Crystal record: CaLaY2Te4 (Imma)

CaLaY2Te4 was built from CaLaY2Te4 (P2/m) by rearranging the Y and La atoms into a pattern of space group Imma.

Structure relaxed by r2SCAN in our DFT code. Also run on that structure: the hybrid HSE06 (our DFT code). Relaxed separately: PBEsol (our DFT code).

Computing times, on virtual CPUs of a shared AMD EPYC server
Method | k-points | One run
r2SCAN (our DFT code) | 4×4×4 | 96 s on 2 CPUs
r2SCAN (VASP) | 4×4×4 | not given
PBEsol (our DFT code) | 4×4×4 | 64 s on 1 CPU
SCAN (VASP) | 4×4×4 | not given
TM (VASP) | 4×4×4 | not given
HSE06 (our DFT code) | 4×4×4 | 73 s on 8 CPUs
One run is the wall time to compute the 16-atom cell from scratch, at fixed geometry with those k-points, plus any analysis of its bands, orbitals and charges, which differs between methods.

HSE06 tends to make a metal's bands too wide and its moments too large, so a GGA is often nearer to measurement. The density of states is a broadened average over interpolated bands, and can be 20% or more from the value at the Fermi level itself. The k-mesh alone can make changes of about 3% in the density of states, so its trend here is hardly resolved.

Property | Method and value
Formation energy (eV/atom) | r2SCAN gives −1.677, PBEsol gives −1.477
Volume per atom (Å³) | r2SCAN gives 31.28, PBEsol gives 29.94
Bulk modulus (GPa) | PBEsol gives 59
Density of states within 0.4 eV of E_F (states/eV per atom) | r2SCAN gives 0.54, HSE06 gives 0.45, PBEsol gives 0.53

It has no band gap in r2SCAN. It has none in HSE06 either.

At 0 K, PBEsol finds no imaginary vibration at the zone centre, though the machine-learned potential PET-OMat-S finds it unstable, with imaginary vibration at the zone centre (down to 25i cm⁻¹). In r2SCAN another ordering, of space group P2/m, lies 20 meV/atom lower.

The crystal is orthorhombic (Imma). Its primitive cell in extended XYZ format, in Å:
16
Lattice="0 -8.889 0 -2.5426 -4.4445 -7.2947 7.7251 4.4445 0.0226" pbc="T T T"
Ca 0 0 0
Ca 0 -4.445 0
Y -1.271 -6.667 -3.647
Y 2.591 0 -3.636
Y 2.591 -4.445 -3.636
Y 3.863 2.222 0.011
La -1.271 -2.222 -3.647
La 3.863 -2.222 0.011
Te 5.145 0 -1.816
Te 5.145 -4.445 -1.816
Te 0.037 -8.889 -5.456
Te 0.037 -4.445 -5.456
Te 1.311 -6.667 -1.839
Te 1.312 -2.222 -1.84
Te 3.871 -6.667 -5.432
Te 3.872 -2.222 -5.433